Relaxed structures: As2SSe2

A uniaxial stress strained As2SSe2 along [11-20]. Positive strain is tensile. Indices refer to the conventional cell of the ordered crystal (R-3m). The atoms and the rest of the lattice relaxed, so that the only stress is the imposed one.

As2SSe2 (R-3m), relaxed in rev-vdW-DF2 (VASP):
{"group": "R-3m", "cell": {"a": 3.748, "c": 27.352}, "sites": [["As", "6c", 0, 0, 0.3933], ["S", "3a", 0, 0, 0], ["Se", "6c", 0, 0, 0.2187]]}

As2SSe2 (R-3m), -1.2% uniaxial strain along [11-20], relaxed in HSE06+D3 (VASP):
{"group": "C2/m", "cell": {"a": 6.405, "b": 3.645, "c": 9.575, "beta": 103.26}, "sites": [["As", "4i", 0.1089, 0.5, 0.8249], ["S", "2a", 0, 0, 0], ["Se", "4i", 0.2224, 0, 0.6676]]}

As2SSe2 (R-3m), -1.2% uniaxial strain along [11-20], relaxed in rev-vdW-DF2 (VASP):
{"group": "C2/m", "cell": {"a": 6.506, "b": 3.702, "c": 9.431, "beta": 103.7}, "sites": [["As", "4i", 0.1068, 0.5, 0.8202], ["S", "2a", 0, 0, 0], ["Se", "4i", 0.2183, 0, 0.6563]]}

As2SSe2 (R-3m), -1.2% uniaxial strain along [11-20], relaxed in r2SCAN+D3(BJ) (VASP):
{"group": "C2/m", "cell": {"a": 6.441, "b": 3.665, "c": 9.512, "beta": 103.44}, "sites": [["As", "4i", 0.1081, 0.5, 0.8231], ["S", "2a", 0, 0, 0], ["Se", "4i", 0.2208, 0, 0.6633]]}

As2SSe2 (R-3m), +1.2% uniaxial strain along [11-20], relaxed in HSE06+D3 (VASP):
{"group": "C2/m", "cell": {"a": 6.375, "b": 3.733, "c": 9.468, "beta": 102.6}, "sites": [["As", "4i", 0.1076, 0.5, 0.8246], ["S", "2a", 0, 0, 0], ["Se", "4i", 0.2225, 0, 0.6673]]}

As2SSe2 (R-3m), +1.2% uniaxial strain along [11-20], relaxed in rev-vdW-DF2 (VASP):
{"group": "C2/m", "cell": {"a": 6.476, "b": 3.792, "c": 9.31, "beta": 103.0}, "sites": [["As", "4i", 0.1066, 0.5, 0.8197], ["S", "2a", 0, 0, 0], ["Se", "4i", 0.2191, 0, 0.6555]]}

As2SSe2 (R-3m), +1.2% uniaxial strain along [11-20], relaxed in r2SCAN+D3(BJ) (VASP):
{"group": "C2/m", "cell": {"a": 6.409, "b": 3.754, "c": 9.406, "beta": 102.74}, "sites": [["As", "4i", 0.1073, 0.5, 0.8228], ["S", "2a", 0, 0, 0], ["Se", "4i", 0.2213, 0, 0.663]]}

As2SSe2 (R-3m), +2.4% uniaxial strain along [11-20], relaxed in HSE06+D3 (VASP):
{"group": "C2/m", "cell": {"a": 6.358, "b": 3.777, "c": 9.415, "beta": 102.18}, "sites": [["As", "4i", 0.1077, 0.5, 0.8244], ["S", "2a", 0, 0, 0], ["Se", "4i", 0.2234, 0, 0.6672]]}

As2SSe2 (R-3m), +2.4% uniaxial strain along [11-20], relaxed in rev-vdW-DF2 (VASP):
{"group": "C2/m", "cell": {"a": 6.46, "b": 3.837, "c": 9.248, "beta": 102.63}, "sites": [["As", "4i", 0.1067, 0.5, 0.8194], ["S", "2a", 0, 0, 0], ["Se", "4i", 0.2196, 0, 0.6551]]}

As2SSe2 (R-3m), +2.4% uniaxial strain along [11-20], relaxed in r2SCAN+D3(BJ) (VASP):
{"group": "C2/m", "cell": {"a": 6.393, "b": 3.799, "c": 9.352, "beta": 102.36}, "sites": [["As", "4i", 0.1072, 0.5, 0.8226], ["S", "2a", 0, 0, 0], ["Se", "4i", 0.2218, 0, 0.6628]]}

As2SSe2 (R-3m), +2.4% uniaxial strain along [11-20], other dimensions held, relaxed in HSE06+D3 (VASP):
{"group": "C2/m", "cell": {"a": 6.389, "b": 3.777, "c": 9.524, "beta": 102.92}, "sites": [["As", "4i", 0.1052, 0.5, 0.8258], ["S", "2a", 0, 0, 0], ["Se", "4i", 0.2187, 0, 0.6702]]}

As2SSe2 (R-3m), +2.4% uniaxial strain along [11-20], other dimensions held, relaxed in rev-vdW-DF2 (VASP):
{"group": "C2/m", "cell": {"a": 6.491, "b": 3.837, "c": 9.371, "beta": 103.35}, "sites": [["As", "4i", 0.1045, 0.5, 0.8209], ["S", "2a", 0, 0, 0], ["Se", "4i", 0.2155, 0, 0.6583]]}

As2SSe2 (R-3m), +2.4% uniaxial strain along [11-20], other dimensions held, relaxed in r2SCAN+D3(BJ) (VASP):
{"group": "C2/m", "cell": {"a": 6.425, "b": 3.799, "c": 9.461, "beta": 103.08}, "sites": [["As", "4i", 0.1049, 0.5, 0.8239], ["S", "2a", 0, 0, 0], ["Se", "4i", 0.2175, 0, 0.6656]]}
